Relaxed structures: HfZr3Nb2N6

Biaxial strain was applied to HfZr3Nb2N6 in the (0001) plane. Positive strain is tensile. The atoms and the rest of the lattice relaxed, so that the only stress is the imposed one.

HfZr3Nb2N6 (P3m1), -1% biaxial strain in the (0001) plane, relaxed in PBEsol:
{"group": "P3m1", "cell": {"a": 3.147, "c": 15.61}, "sites": [["Hf", "1a", 0, 0, 0.0899], ["N", "1a", 0, 0, 0.3326], ["N", "1a", 0, 0, 0.8338], ["N", "1b", "1/3", "2/3", 0.008], ["N", "1b", "1/3", "2/3", 0.4909], ["N", "1c", "2/3", "1/3", 0.1721], ["N", "1c", "2/3", "1/3", 0.6622], ["Nb", "1b", "1/3", "2/3", 0.2538], ["Nb", "1c", "2/3", "1/3", 0.4121], ["Zr", "1a", 0, 0, 0.5769], ["Zr", "1b", "1/3", "2/3", 0.7488], ["Zr", "1c", "2/3", "1/3", 0.9189]]}

HfZr3Nb2N6 (P3m1), -0.5% biaxial strain in the (0001) plane, relaxed in PBEsol:
{"group": "P3m1", "cell": {"a": 3.163, "c": 15.543}, "sites": [["Hf", "1a", 0, 0, 0.09], ["N", "1a", 0, 0, 0.3326], ["N", "1a", 0, 0, 0.8339], ["N", "1b", "1/3", "2/3", 0.0081], ["N", "1b", "1/3", "2/3", 0.4907], ["N", "1c", "2/3", "1/3", 0.1722], ["N", "1c", "2/3", "1/3", 0.6621], ["Nb", "1b", "1/3", "2/3", 0.2539], ["Nb", "1c", "2/3", "1/3", 0.412], ["Zr", "1a", 0, 0, 0.5767], ["Zr", "1b", "1/3", "2/3", 0.7488], ["Zr", "1c", "2/3", "1/3", 0.919]]}

HfZr3Nb2N6 (P3m1), +0.5% biaxial strain in the (0001) plane, relaxed in PBEsol:
{"group": "P3m1", "cell": {"a": 3.195, "c": 15.402}, "sites": [["Hf", "1a", 0, 0, 0.0902], ["N", "1a", 0, 0, 0.3326], ["N", "1a", 0, 0, 0.8339], ["N", "1b", "1/3", "2/3", 0.0082], ["N", "1b", "1/3", "2/3", 0.4906], ["N", "1c", "2/3", "1/3", 0.1724], ["N", "1c", "2/3", "1/3", 0.6619], ["Nb", "1b", "1/3", "2/3", 0.2541], ["Nb", "1c", "2/3", "1/3", 0.4118], ["Zr", "1a", 0, 0, 0.5766], ["Zr", "1b", "1/3", "2/3", 0.7489], ["Zr", "1c", "2/3", "1/3", 0.9189]]}

HfZr3Nb2N6 (P3m1), +1% biaxial strain in the (0001) plane, relaxed in PBEsol:
{"group": "P3m1", "cell": {"a": 3.21, "c": 15.334}, "sites": [["Hf", "1a", 0, 0, 0.0903], ["N", "1a", 0, 0, 0.3326], ["N", "1a", 0, 0, 0.8339], ["N", "1b", "1/3", "2/3", 0.0083], ["N", "1b", "1/3", "2/3", 0.4906], ["N", "1c", "2/3", "1/3", 0.1724], ["N", "1c", "2/3", "1/3", 0.6619], ["Nb", "1b", "1/3", "2/3", 0.2543], ["Nb", "1c", "2/3", "1/3", 0.4117], ["Zr", "1a", 0, 0, 0.5765], ["Zr", "1b", "1/3", "2/3", 0.7489], ["Zr", "1c", "2/3", "1/3", 0.9188]]}

HfZr3Nb2N6 (P3m1), +1% biaxial strain in the (0001) plane, other dimensions held, relaxed in PBEsol:
{"group": "P3m1", "cell": {"a": 3.21, "c": 15.473}, "sites": [["Hf", "1a", 0, 0, 0.0903], ["N", "1a", 0, 0, 0.3326], ["N", "1a", 0, 0, 0.8339], ["N", "1b", "1/3", "2/3", 0.0084], ["N", "1b", "1/3", "2/3", 0.4905], ["N", "1c", "2/3", "1/3", 0.1723], ["N", "1c", "2/3", "1/3", 0.6619], ["Nb", "1b", "1/3", "2/3", 0.2543], ["Nb", "1c", "2/3", "1/3", 0.4117], ["Zr", "1a", 0, 0, 0.5765], ["Zr", "1b", "1/3", "2/3", 0.7489], ["Zr", "1c", "2/3", "1/3", 0.9188]]}
